Relaxed structures: CuPtF6

In CuPtF6, every Cu atom was replaced by Fe or Cd. Each began in the structure of CuPtF6, and the atoms and the lattice relaxed within its symmetry.

CuPtF6 (R-3), spin-polarized, relaxed in r2SCAN+rVV10:
{"group": "R-3", "cell": {"a": 4.859, "c": 13.752}, "sites": [["Cu", "3a", 0, 0, 0], ["F", "18f", 0.0042, 0.3443, 0.2494], ["Pt", "3b", 0, 0, 0.5]]}

FePtF6 (R-3), spin-polarized, relaxed in PBEsol (doubtful: two programs disagree under PBEsol):
{"group": "R-3", "cell": {"a": 5.115, "c": 13.76}, "sites": [["F", "18f", 0.0051, 0.3758, 0.7493], ["Fe", "3a", 0, 0, 0], ["Pt", "3b", 0, 0, 0.5]]}

FePtF6 (R-3), spin-polarized, relaxed in r2SCAN+rVV10:
{"group": "R-3", "cell": {"a": 4.934, "c": 13.929}, "sites": [["F", "18f", 0.0068, 0.654, 0.7488], ["Fe", "3a", 0, 0, 0], ["Pt", "3b", 0, 0, 0.5]]}

CdPtF6 (R-3), relaxed in r2SCAN+rVV10:
{"group": "R-3", "cell": {"a": 5.017, "c": 14.633}, "sites": [["Cd", "3a", 0, 0, 0], ["F", "18f", 0.0105, 0.3657, 0.0885], ["Pt", "3b", 0, 0, 0.5]]}

FePtF6 (R-3), held on the lattice of CuPtF6, spin-polarized, relaxed in r2SCAN (doubtful: two programs disagree under PBEsol):
{"group": "R-3", "cell": {"a": 4.943, "c": 13.752}, "sites": [["F", "18f", 0.0072, 0.3514, 0.749], ["Fe", "3a", 0, 0, 0], ["Pt", "3b", 0, 0, 0.5]]}

FePtF6 (R-3), held on the lattice of CuPtF6, spin-polarized, relaxed in PBEsol (doubtful: two programs disagree under PBEsol):
{"group": "R-3", "cell": {"a": 4.98, "c": 13.713}, "sites": [["F", "18f", 0.005, 0.3577, 0.7494], ["Fe", "3a", 0, 0, 0], ["Pt", "3b", 0, 0, 0.5]]}

FePtF6 (R-3), held on the lattice of CuPtF6, spin-polarized, relaxed in r2SCAN+rVV10:
{"group": "R-3", "cell": {"a": 4.859, "c": 13.752}, "sites": [["F", "18f", 0.001, 0.6751, 0.0823], ["Fe", "3a", 0, 0, 0], ["Pt", "3b", 0, 0, 0.5]]}
